Relaxed structures: CuSbS2

In CuSbS2, every Cu atom was replaced by Ag or Au. Each began in the structure of CuSbS2, and the atoms and the lattice relaxed within its symmetry.

AgSbS2 (R3m), unstable to distortion according to a learned potential, relaxed in r2SCAN (VASP):
{"group": "R3m", "cell": {"a": 4.551, "c": 17.206}, "sites": [["Ag", "3a", 0, 0, 0.4864], ["S", "3a", 0, 0, 0.1312], ["S", "3a", 0, 0, 0.6405], ["Sb", "3a", 0, 0, 0.9918]]}

AgSbS2 (R3m), unstable to distortion according to a learned potential, relaxed in PBEsol (VASP):
{"group": "R3m", "cell": {"a": 4.495, "c": 16.957}, "sites": [["Ag", "3a", 0, 0, 0.4864], ["S", "3a", 0, 0, 0.1334], ["S", "3a", 0, 0, 0.6391], ["Sb", "3a", 0, 0, 0.9911]]}

AgSbS2 (R3m), unstable to distortion according to a learned potential, relaxed in vdW-DF (SIESTA):
{"group": "R3m", "cell": {"a": 4.691, "c": 18.262}, "sites": [["Ag", "3a", 0, 0, 0.4882], ["S", "3a", 0, 0, 0.1296], ["S", "3a", 0, 0, 0.6378], ["Sb", "3a", 0, 0, 0.9944]]}

AuSbS2 (R3m), unstable to distortion according to a learned potential, relaxed in r2SCAN (VASP):
{"group": "R3m", "cell": {"a": 4.488, "c": 17.125}, "sites": [["Au", "3a", 0, 0, 0.5184], ["S", "3a", 0, 0, 0.3579], ["S", "3a", 0, 0, 0.8656], ["Sb", "3a", 0, 0, 0.0081]]}

AuSbS2 (R3m), unstable to distortion according to a learned potential, relaxed in PBEsol (VASP):
{"group": "R3m", "cell": {"a": 4.448, "c": 16.823}, "sites": [["Au", "3a", 0, 0, 0.5164], ["S", "3a", 0, 0, 0.3603], ["S", "3a", 0, 0, 0.864], ["Sb", "3a", 0, 0, 0.0094]]}

AuSbS2 (R3m), unstable to distortion according to a learned potential, relaxed in vdW-DF (SIESTA):
{"group": "R3m", "cell": {"a": 4.643, "c": 18.088}, "sites": [["Au", "3a", 0, 0, 0.5175], ["S", "3a", 0, 0, 0.3608], ["S", "3a", 0, 0, 0.8665], ["Sb", "3a", 0, 0, 0.0052]]}
